Relaxed structures: Sr6IrO

A uniaxial stress strained Sr6IrO along [0001]. Positive strain is tensile. Indices refer to the conventional cell of the ordered crystal (P-31m). The atoms and the rest of the lattice relaxed, so that the only stress is the imposed one.

Sr6IrO (P-31m), relaxed in PBEsol (VASP):
{"group": "P-31m", "cell": {"a": 7.095, "c": 7.041}, "sites": [["Ir", "1a", 0, 0, 0], ["O", "1b", 0, 0, 0.5], ["Sr", "6k", 0, 0.2979, 0.2704]]}

Sr6IrO (P-31m), relaxed in LDA+SOC (our DFT code):
{"group": "P-31m", "cell": {"a": 6.956, "c": 6.942}, "sites": [["Ir", "1a", 0, 0, 0], ["O", "1b", 0, 0, 0.5], ["Sr", "6k", 0, 0.2988, 0.2717]]}

Sr6IrO (P-31m), relaxed in r2SCAN+SOC (our DFT code):
{"group": "P-31m", "cell": {"a": 7.228, "c": 7.124}, "sites": [["Ir", "1a", 0, 0, 0], ["O", "1b", 0, 0, 0.5], ["Sr", "6k", 0, 0.2941, 0.2701]]}

Sr6IrO (P-31m), relaxed in HISS (our DFT code):
{"group": "P-31m", "cell": {"a": 7.246, "c": 7.133}, "sites": [["Ir", "1a", 0, 0, 0], ["O", "1b", 0, 0, 0.5], ["Sr", "6k", 0, 0.2927, 0.2705]]}

Sr6IrO (P-31m), relaxed in vdW-DF2 (SIESTA):
{"group": "P-31m", "cell": {"a": 7.094, "c": 7.263}, "sites": [["Ir", "1a", 0, 0, 0], ["O", "1b", 0, 0, 0.5], ["Sr", "6k", 0, 0.3046, 0.2743]]}

Sr6IrO (P-31m), -0.8% uniaxial strain along [0001], relaxed in r2SCAN (our DFT code):
{"group": "P-31m", "cell": {"a": 7.239, "c": 7.06}, "sites": [["Ir", "1a", 0, 0, 0], ["O", "1b", 0, 0, 0.5], ["Sr", "6k", 0, 0.2944, 0.27]]}

Sr6IrO (P-31m), -0.8% uniaxial strain along [0001], relaxed in PBEsol (VASP):
{"group": "P-31m", "cell": {"a": 7.105, "c": 6.985}, "sites": [["Ir", "1a", 0, 0, 0], ["O", "1b", 0, 0, 0.5], ["Sr", "6k", 0, 0.2983, 0.2703]]}

Sr6IrO (P-31m), -0.8% uniaxial strain along [0001], relaxed in LDA+SOC (our DFT code):
{"group": "P-31m", "cell": {"a": 6.966, "c": 6.889}, "sites": [["Ir", "1a", 0, 0, 0], ["O", "1b", 0, 0, 0.5], ["Sr", "6k", 0, 0.2991, 0.2716]]}

Sr6IrO (P-31m), -0.8% uniaxial strain along [0001], relaxed in r2SCAN+SOC (our DFT code):
{"group": "P-31m", "cell": {"a": 7.238, "c": 7.068}, "sites": [["Ir", "1a", 0, 0, 0], ["O", "1b", 0, 0, 0.5], ["Sr", "6k", 0, 0.2944, 0.2701]]}

Sr6IrO (P-31m), -0.8% uniaxial strain along [0001], relaxed in HSE06 (our DFT code):
{"group": "P-31m", "cell": {"a": 7.243, "c": 7.071}, "sites": [["Ir", "1a", 0, 0, 0], ["O", "1b", 0, 0, 0.5], ["Sr", "6k", 0, 0.2943, 0.2697]]}

Sr6IrO (P-31m), -0.8% uniaxial strain along [0001], relaxed in HISS (our DFT code):
{"group": "P-31m", "cell": {"a": 7.255, "c": 7.077}, "sites": [["Ir", "1a", 0, 0, 0], ["O", "1b", 0, 0, 0.5], ["Sr", "6k", 0, 0.293, 0.2705]]}

Sr6IrO (P-31m), -0.8% uniaxial strain along [0001], relaxed in vdW-DF2 (SIESTA):
{"group": "P-31m", "cell": {"a": 7.105, "c": 7.208}, "sites": [["Ir", "1a", 0, 0, 0], ["O", "1b", 0, 0, 0.5], ["Sr", "6k", 0, 0.305, 0.2741]]}

Sr6IrO (P-31m), +0.8% uniaxial strain along [0001], relaxed in r2SCAN (our DFT code):
{"group": "P-31m", "cell": {"a": 7.22, "c": 7.174}, "sites": [["Ir", "1a", 0, 0, 0], ["O", "1b", 0, 0, 0.5], ["Sr", "6k", 0, 0.2938, 0.2701]]}

Sr6IrO (P-31m), +0.8% uniaxial strain along [0001], relaxed in PBEsol (VASP):
{"group": "P-31m", "cell": {"a": 7.085, "c": 7.097}, "sites": [["Ir", "1a", 0, 0, 0], ["O", "1b", 0, 0, 0.5], ["Sr", "6k", 0, 0.2976, 0.2704]]}

Sr6IrO (P-31m), +0.8% uniaxial strain along [0001], relaxed in LDA+SOC (our DFT code):
{"group": "P-31m", "cell": {"a": 6.946, "c": 7.0}, "sites": [["Ir", "1a", 0, 0, 0], ["O", "1b", 0, 0, 0.5], ["Sr", "6k", 0, 0.2984, 0.2718]]}

Sr6IrO (P-31m), +0.8% uniaxial strain along [0001], relaxed in r2SCAN+SOC (our DFT code):
{"group": "P-31m", "cell": {"a": 7.218, "c": 7.182}, "sites": [["Ir", "1a", 0, 0, 0], ["O", "1b", 0, 0, 0.5], ["Sr", "6k", 0, 0.2938, 0.2703]]}

Sr6IrO (P-31m), +0.8% uniaxial strain along [0001], relaxed in HSE06 (our DFT code):
{"group": "P-31m", "cell": {"a": 7.226, "c": 7.185}, "sites": [["Ir", "1a", 0, 0, 0], ["O", "1b", 0, 0, 0.5], ["Sr", "6k", 0, 0.2937, 0.2699]]}

Sr6IrO (P-31m), +0.8% uniaxial strain along [0001], relaxed in HISS (our DFT code):
{"group": "P-31m", "cell": {"a": 7.238, "c": 7.191}, "sites": [["Ir", "1a", 0, 0, 0], ["O", "1b", 0, 0, 0.5], ["Sr", "6k", 0, 0.2924, 0.2707]]}

Sr6IrO (P-31m), +0.8% uniaxial strain along [0001], relaxed in vdW-DF2 (SIESTA):
{"group": "P-31m", "cell": {"a": 7.086, "c": 7.324}, "sites": [["Ir", "1a", 0, 0, 0], ["O", "1b", 0, 0, 0.5], ["Sr", "6k", 0, 0.3043, 0.2746]]}

Sr6IrO (P-31m), +1.6% uniaxial strain along [0001], relaxed in r2SCAN (our DFT code):
{"group": "P-31m", "cell": {"a": 7.211, "c": 7.231}, "sites": [["Ir", "1a", 0, 0, 0], ["O", "1b", 0, 0, 0.5], ["Sr", "6k", 0, 0.2935, 0.2702]]}

Sr6IrO (P-31m), +1.6% uniaxial strain along [0001], relaxed in PBEsol (VASP):
{"group": "P-31m", "cell": {"a": 7.076, "c": 7.154}, "sites": [["Ir", "1a", 0, 0, 0], ["O", "1b", 0, 0, 0.5], ["Sr", "6k", 0, 0.2973, 0.2705]]}

Sr6IrO (P-31m), +1.6% uniaxial strain along [0001], relaxed in LDA+SOC (our DFT code):
{"group": "P-31m", "cell": {"a": 6.937, "c": 7.056}, "sites": [["Ir", "1a", 0, 0, 0], ["O", "1b", 0, 0, 0.5], ["Sr", "6k", 0, 0.298, 0.2719]]}

Sr6IrO (P-31m), +1.6% uniaxial strain along [0001], relaxed in r2SCAN+SOC (our DFT code):
{"group": "P-31m", "cell": {"a": 7.209, "c": 7.239}, "sites": [["Ir", "1a", 0, 0, 0], ["O", "1b", 0, 0, 0.5], ["Sr", "6k", 0, 0.2935, 0.2703]]}

Sr6IrO (P-31m), +1.6% uniaxial strain along [0001], relaxed in HSE06 (our DFT code):
{"group": "P-31m", "cell": {"a": 7.216, "c": 7.242}, "sites": [["Ir", "1a", 0, 0, 0], ["O", "1b", 0, 0, 0.5], ["Sr", "6k", 0, 0.2934, 0.27]]}

Sr6IrO (P-31m), +1.6% uniaxial strain along [0001], relaxed in HISS (our DFT code):
{"group": "P-31m", "cell": {"a": 7.229, "c": 7.248}, "sites": [["Ir", "1a", 0, 0, 0], ["O", "1b", 0, 0, 0.5], ["Sr", "6k", 0, 0.2921, 0.2708]]}

Sr6IrO (P-31m), +1.6% uniaxial strain along [0001], relaxed in vdW-DF2 (SIESTA):
{"group": "P-31m", "cell": {"a": 7.076, "c": 7.382}, "sites": [["Ir", "1a", 0, 0, 0], ["O", "1b", 0, 0, 0.5], ["Sr", "6k", 0, 0.304, 0.2747]]}

Sr6IrO (P-31m), +1.6% uniaxial strain along [0001], other dimensions held, relaxed in r2SCAN (our DFT code):
{"group": "P-31m", "cell": {"a": 7.229, "c": 7.231}, "sites": [["Ir", "1a", 0, 0, 0], ["O", "1b", 0, 0, 0.5], ["Sr", "6k", 0, 0.2931, 0.2701]]}

Sr6IrO (P-31m), +1.6% uniaxial strain along [0001], other dimensions held, relaxed in PBEsol (VASP):
{"group": "P-31m", "cell": {"a": 7.095, "c": 7.154}, "sites": [["Ir", "1a", 0, 0, 0], ["O", "1b", 0, 0, 0.5], ["Sr", "6k", 0, 0.2967, 0.2705]]}

Sr6IrO (P-31m), +1.6% uniaxial strain along [0001], other dimensions held, relaxed in LDA+SOC (our DFT code):
{"group": "P-31m", "cell": {"a": 6.956, "c": 7.056}, "sites": [["Ir", "1a", 0, 0, 0], ["O", "1b", 0, 0, 0.5], ["Sr", "6k", 0, 0.2975, 0.2719]]}

Sr6IrO (P-31m), +1.6% uniaxial strain along [0001], other dimensions held, relaxed in r2SCAN+SOC (our DFT code):
{"group": "P-31m", "cell": {"a": 7.228, "c": 7.239}, "sites": [["Ir", "1a", 0, 0, 0], ["O", "1b", 0, 0, 0.5], ["Sr", "6k", 0, 0.2931, 0.2702]]}

Sr6IrO (P-31m), +1.6% uniaxial strain along [0001], other dimensions held, relaxed in HSE06 (our DFT code):
{"group": "P-31m", "cell": {"a": 7.235, "c": 7.242}, "sites": [["Ir", "1a", 0, 0, 0], ["O", "1b", 0, 0, 0.5], ["Sr", "6k", 0, 0.2929, 0.2699]]}

Sr6IrO (P-31m), +1.6% uniaxial strain along [0001], other dimensions held, relaxed in HISS (our DFT code):
{"group": "P-31m", "cell": {"a": 7.247, "c": 7.248}, "sites": [["Ir", "1a", 0, 0, 0], ["O", "1b", 0, 0, 0.5], ["Sr", "6k", 0, 0.2917, 0.2707]]}

Sr6IrO (P-31m), +1.6% uniaxial strain along [0001], other dimensions held, relaxed in vdW-DF2 (SIESTA):
{"group": "P-31m", "cell": {"a": 7.094, "c": 7.382}, "sites": [["Ir", "1a", 0, 0, 0], ["O", "1b", 0, 0, 0.5], ["Sr", "6k", 0, 0.3035, 0.2747]]}
